Crystal record: PtCo7Si4 (Pmm2)

This crystal was modelled from PtNi7Si4 (Pmm2; itself made from Ni2Si by substitution) by replacing Ni by Co.

We optimised the atoms and lattice with plane-wave PBEsol in VASP, keeping the symmetry. For comparison we relaxed it with the machine-learned potential SevenNet-0.

Computing times, on virtual CPUs of a shared server
Method | k-points | One run
PBEsol (VASP) | 8×6×4 | 4.1 min on 16 CPUs
SevenNet-0 | n/a | under 1 s on 1 CPU
One run is the wall time to compute the 12-atom cell from scratch, at fixed geometry with those k-points, plus any analysis of its bands, orbitals and charges, which differs between methods.

A machine-learned potential finds that this structure, once disturbed, distorts and gains at least 72 meV per atom. The density of states is a broadened average over interpolated bands, and can be 20% or more from the value at the Fermi level itself. The spins were started parallel, and another order may lie lower.

The crystal is orthorhombic, Pmm2 (No. 25), with a = 3.653 Å, b = 4.826 Å, c = 7.454 Å. Its sites are Si 1d (1/2, 1/2, 0.858), 1a (0, 0, 0.628), 1b (0, 1/2, 0.397), 1c (1/2, 0, 0.117); Co 1b (0, 1/2, 0.693), 1c (1/2, 0, 0.808), 2g (0, 0.246, 0.988), 1a (0, 0, 0.309), 2h (1/2, 0.248, 0.511); Pt 1d (1/2, 1/2, 0.192).

Property | PBEsol | SevenNet-0
Formation energy (eV/atom) | −0.456 | −0.428
Spin moment per atom (μB) | 0.10 | n/a
Volume per atom (Å³) | 10.95 | 11.31
Density of states within 0.4 eV of E_F (states/eV per atom) | 0.96 | n/a

It has no band gap in PBEsol, and the states at the Fermi level are mainly Co d.

At 0 K, SevenNet-0 finds it unstable, with imaginary vibration at the zone centre (down to 98i cm⁻¹).